Relaxed structures: Zr2TiGeO8

Films of Zr2TiGeO8 were cut with (010) or (100) faces. Each has the bulk's composition, and bare surfaces. Indices refer to the conventional cell of the ordered crystal (Cmmm). The in-plane lattice was held at the bulk's, and all atoms relaxed.

Zr2TiGeO8 (Cmmm), relaxed in HSE06:
{"group": "Cmmm", "cell": {"a": 6.551, "b": 6.667, "c": 6.192}, "sites": [["Ge", "2b", 0, 0.5, 0], ["O", "4g", 0.2116, 0, 0], ["O", "4h", 0.2048, 0, 0.5], ["O", "8n", 0, 0.3166, 0.2433], ["Ti", "2c", 0, 0.5, 0.5], ["Zr", "4k", 0, 0, 0.248]]}

Zr2TiGeO8 (Cmmm), relaxed in PBEsol:
{"group": "Cmmm", "cell": {"a": 6.571, "b": 6.67, "c": 6.194}, "sites": [["Ge", "2b", 0, 0.5, 0], ["O", "4g", 0.2112, 0, 0], ["O", "4h", 0.2047, 0, 0.5], ["O", "8n", 0, 0.3159, 0.244], ["Ti", "2c", 0, 0.5, 0.5], ["Zr", "4k", 0, 0, 0.2485]]}

Zr2TiGeO8 (Cmmm), relaxed in r2SCAN:
{"group": "Cmmm", "cell": {"a": 6.571, "b": 6.682, "c": 6.21}, "sites": [["Ge", "2b", 0, 0.5, 0], ["O", "4g", 0.2126, 0, 0], ["O", "4h", 0.2049, 0, 0.5], ["O", "8n", 0, 0.3163, 0.2427], ["Ti", "2c", 0, 0.5, 0.5], ["Zr", "4k", 0, 0, 0.2479]]}

Zr2TiGeO8 (Cmmm), relaxed in r2SCAN+D3(BJ):
{"group": "Cmmm", "cell": {"a": 6.555, "b": 6.664, "c": 6.2}, "sites": [["Ge", "2b", 0, 0.5, 0], ["O", "4g", 0.2128, 0, 0], ["O", "4h", 0.205, 0, 0.5], ["O", "8n", 0, 0.3162, 0.2426], ["Ti", "2c", 0, 0.5, 0.5], ["Zr", "4k", 0, 0, 0.2479]]}

The (010) surface of Zr2TiGeO8 (Cmmm), 10.0 Å film, relaxed in HSE06:
36
Lattice="6.1917 0 0 0 6.5506 0 0 0 22.1263" pbc="T T F"
O 1.523 0 6.533
O 4.668 0 6.533
Ti 3.096 0 7.418
O 0 1.971 7.549
O 0 4.579 7.549
O 3.096 1.998 7.583
O 3.096 4.553 7.583
Ge 0 0 7.667
Zr 1.542 3.275 7.863
Zr 4.65 3.275 7.863
O 1.409 0 8.991
O 4.783 0 8.991
O 1.512 3.275 9.841
O 4.68 3.275 9.841
Zr 1.531 0 11.063
Zr 4.66 0 11.063
O 0 1.448 11.063
O 3.096 1.38 11.063
Ge 0 3.275 11.063
Ti 3.096 3.275 11.063
O 0 5.102 11.063
O 3.096 5.171 11.063
O 1.512 3.275 12.285
O 4.68 3.275 12.285
O 1.409 0 13.135
O 4.783 0 13.135
Zr 1.542 3.275 14.264
Zr 4.65 3.275 14.264
Ge 0 0 14.46
O 3.096 1.998 14.544
O 3.096 4.553 14.544
O 0 1.971 14.578
O 0 4.579 14.578
Ti 3.096 0 14.708
O 1.523 0 15.594
O 4.668 0 15.594

The (010) surface of Zr2TiGeO8 (Cmmm), 10.0 Å film, relaxed in PBEsol:
36
Lattice="6.1944 0 0 0 6.5706 0 0 0 22.1263" pbc="T T F"
O 1.527 0 6.518
O 4.668 0 6.518
Ti 3.097 0 7.423
O 0 1.979 7.538
O 0 4.591 7.538
O 3.097 2.002 7.579
O 3.097 4.569 7.579
Ge 0 0 7.658
Zr 1.545 3.285 7.863
Zr 4.65 3.285 7.863
O 1.419 0 8.99
O 4.776 0 8.99
O 1.512 3.285 9.84
O 4.682 3.285 9.84
Zr 1.536 0 11.063
Zr 4.659 0 11.063
O 0 1.445 11.063
O 3.097 1.383 11.063
Ge 0 3.285 11.063
Ti 3.097 3.285 11.063
O 0 5.125 11.063
O 3.097 5.187 11.063
O 1.512 3.285 12.287
O 4.682 3.285 12.287
O 1.419 0 13.136
O 4.776 0 13.136
Zr 1.545 3.285 14.263
Zr 4.65 3.285 14.263
Ge 0 0 14.468
O 3.097 2.002 14.547
O 3.097 4.569 14.547
O 0 1.979 14.588
O 0 4.591 14.588
Ti 3.097 0 14.704
O 1.527 0 15.608
O 4.668 0 15.608

The (010) surface of Zr2TiGeO8 (Cmmm), 10.0 Å film, relaxed in r2SCAN:
36
Lattice="6.2101 0 0 0 6.5716 0 0 0 22.1263" pbc="T T F"
O 1.523 0 6.517
O 4.687 0 6.517
Ti 3.105 0 7.411
O 0 1.971 7.542
O 0 4.6 7.542
O 3.105 2 7.581
O 3.105 4.572 7.581
Ge 0 0 7.656
Zr 1.546 3.286 7.857
Zr 4.664 3.286 7.857
O 1.411 0 8.985
O 4.8 0 8.985
O 1.511 3.286 9.839
O 4.699 3.286 9.839
Zr 1.536 0 11.063
Zr 4.674 0 11.063
O 3.105 1.384 11.063
O 0 1.457 11.063
Ge 0 3.286 11.063
Ti 3.105 3.286 11.063
O 0 5.115 11.063
O 3.105 5.187 11.063
O 1.511 3.286 12.287
O 4.699 3.286 12.287
O 1.411 0 13.141
O 4.8 0 13.141
Zr 1.546 3.286 14.27
Zr 4.664 3.286 14.27
Ge 0 0 14.47
O 3.105 2 14.546
O 3.105 4.572 14.546
O 0 1.971 14.585
O 0 4.6 14.585
Ti 3.105 0 14.715
O 1.523 0 15.61
O 4.687 0 15.61

The (010) surface of Zr2TiGeO8 (Cmmm), 10.0 Å film, relaxed in r2SCAN+D3(BJ):
36
Lattice="6.2004 0 0 0 6.5554 0 0 0 22.1263" pbc="T T F"
O 1.521 0 6.519
O 4.68 0 6.519
Ti 3.1 0 7.416
O 0 1.964 7.547
O 0 4.591 7.547
O 3.1 1.994 7.588
O 3.1 4.562 7.588
Ge 0 0 7.66
Zr 1.543 3.278 7.862
Zr 4.657 3.278 7.862
O 1.41 0 8.988
O 4.79 0 8.988
O 1.508 3.278 9.841
O 4.693 3.278 9.841
Zr 1.534 0 11.063
Zr 4.667 0 11.063
O 3.1 1.381 11.063
O 0 1.452 11.063
Ge 0 3.278 11.063
Ti 3.1 3.278 11.063
O 0 5.103 11.063
O 3.1 5.174 11.063
O 1.508 3.278 12.285
O 4.693 3.278 12.285
O 1.41 0 13.139
O 4.79 0 13.139
Zr 1.543 3.278 14.264
Zr 4.657 3.278 14.264
Ge 0 0 14.466
O 3.1 1.994 14.538
O 3.1 4.562 14.538
O 0 1.964 14.58
O 0 4.591 14.58
Ti 3.1 0 14.71
O 1.521 0 15.607
O 4.68 0 15.607

The (100) surface of Zr2TiGeO8 (Cmmm), 9.9 Å film, relaxed in HSE06:
36
Lattice="6.1917 0 0 0 6.6671 0 0 0 22.3464" pbc="T T F"
O 0 3.334 6.597
O 3.096 3.334 6.605
O 1.484 1.156 7.745
O 4.708 1.156 7.745
O 1.484 5.512 7.745
O 4.708 5.512 7.745
Zr 1.538 3.334 7.769
Zr 4.654 3.334 7.769
Ge 0 0 7.997
Ti 3.096 0 7.984
O 0 3.334 9.338
O 3.096 3.334 9.275
O 0 0 9.802
O 3.096 0 9.771
Zr 1.526 0 11.173
Zr 4.666 0 11.173
O 1.53 2.051 11.173
O 4.662 2.051 11.173
Ge 0 3.334 11.173
Ti 3.096 3.334 11.173
O 1.53 4.617 11.173
O 4.662 4.617 11.173
O 0 0 12.544
O 3.096 0 12.575
O 0 3.334 13.009
O 3.096 3.334 13.072
Ge 0 0 14.349
Ti 3.096 0 14.363
O 1.484 1.156 14.602
O 4.708 1.156 14.602
Zr 1.538 3.334 14.578
Zr 4.654 3.334 14.578
O 1.484 5.512 14.602
O 4.708 5.512 14.602
O 0 3.334 15.749
O 3.096 3.334 15.741

The (100) surface of Zr2TiGeO8 (Cmmm), 9.9 Å film, relaxed in PBEsol:
36
Lattice="6.1944 0 0 0 6.6699 0 0 0 22.3464" pbc="T T F"
O 0 3.335 6.582
O 3.097 3.335 6.584
O 1.49 1.164 7.731
O 4.704 1.164 7.731
O 1.49 5.506 7.731
O 4.704 5.506 7.731
Zr 1.54 3.335 7.763
Zr 4.654 3.335 7.763
Ge 0 0 7.983
Ti 3.097 0 7.976
O 0 3.335 9.325
O 3.097 3.335 9.267
O 0 0 9.8
O 3.097 0 9.774
Zr 1.53 0 11.173
Zr 4.665 0 11.173
O 1.534 2.051 11.173
O 4.661 2.051 11.173
Ge 0 3.335 11.173
Ti 3.097 3.335 11.173
O 1.534 4.619 11.173
O 4.661 4.619 11.173
O 0 0 12.546
O 3.097 0 12.572
O 0 3.335 13.022
O 3.097 3.335 13.08
Ge 0 0 14.363
Ti 3.097 0 14.37
O 1.49 1.164 14.615
O 4.704 1.164 14.615
Zr 1.54 3.335 14.584
Zr 4.654 3.335 14.584
O 1.49 5.506 14.615
O 4.704 5.506 14.615
O 0 3.335 15.765
O 3.097 3.335 15.763

The (100) surface of Zr2TiGeO8 (Cmmm), 9.9 Å film, relaxed in r2SCAN:
36
Lattice="6.2101 0 0 0 6.6822 0 0 0 22.3464" pbc="T T F"
O 0 3.341 6.575
O 3.105 3.341 6.583
O 1.484 1.162 7.736
O 4.726 1.162 7.736
O 1.484 5.52 7.736
O 4.726 5.52 7.736
Zr 1.542 3.341 7.757
Zr 4.668 3.341 7.757
Ge 0 0 7.988
Ti 3.105 0 7.971
O 0 3.341 9.334
O 3.105 3.341 9.267
O 0 0 9.793
O 3.105 0 9.769
Zr 1.531 0 11.173
Zr 4.679 0 11.173
O 1.53 2.056 11.173
O 4.68 2.056 11.173
Ge 0 3.341 11.173
Ti 3.105 3.341 11.173
O 1.53 4.626 11.173
O 4.68 4.626 11.173
O 0 0 12.553
O 3.105 0 12.578
O 0 3.341 13.013
O 3.105 3.341 13.079
Ge 0 0 14.359
Ti 3.105 0 14.376
O 1.484 1.162 14.61
O 4.726 1.162 14.61
Zr 1.542 3.341 14.59
Zr 4.668 3.341 14.59
O 1.484 5.52 14.61
O 4.726 5.52 14.61
O 0 3.341 15.772
O 3.105 3.341 15.764

The (100) surface of Zr2TiGeO8 (Cmmm), 9.9 Å film, relaxed in r2SCAN+D3(BJ):
36
Lattice="6.2004 0 0 0 6.6638 0 0 0 22.3464" pbc="T T F"
O 0 3.332 6.576
O 3.1 3.332 6.584
O 1.481 1.16 7.741
O 4.719 1.16 7.741
O 1.481 5.504 7.741
O 4.719 5.504 7.741
Zr 1.539 3.332 7.761
Zr 4.661 3.332 7.761
Ge 0 0 7.992
Ti 3.1 0 7.974
O 0 3.332 9.335
O 3.1 3.332 9.269
O 0 0 9.795
O 3.1 0 9.771
Zr 1.529 0 11.173
Zr 4.671 0 11.173
O 1.526 2.052 11.173
O 4.674 2.052 11.173
Ge 0 3.332 11.173
Ti 3.1 3.332 11.173
O 1.526 4.612 11.173
O 4.674 4.612 11.173
O 0 0 12.552
O 3.1 0 12.576
O 0 3.332 13.011
O 3.1 3.332 13.077
Ge 0 0 14.354
Ti 3.1 0 14.372
O 1.481 1.16 14.605
O 4.719 1.16 14.605
Zr 1.539 3.332 14.586
Zr 4.661 3.332 14.586
O 1.481 5.504 14.605
O 4.719 5.504 14.605
O 0 3.332 15.77
O 3.1 3.332 15.762
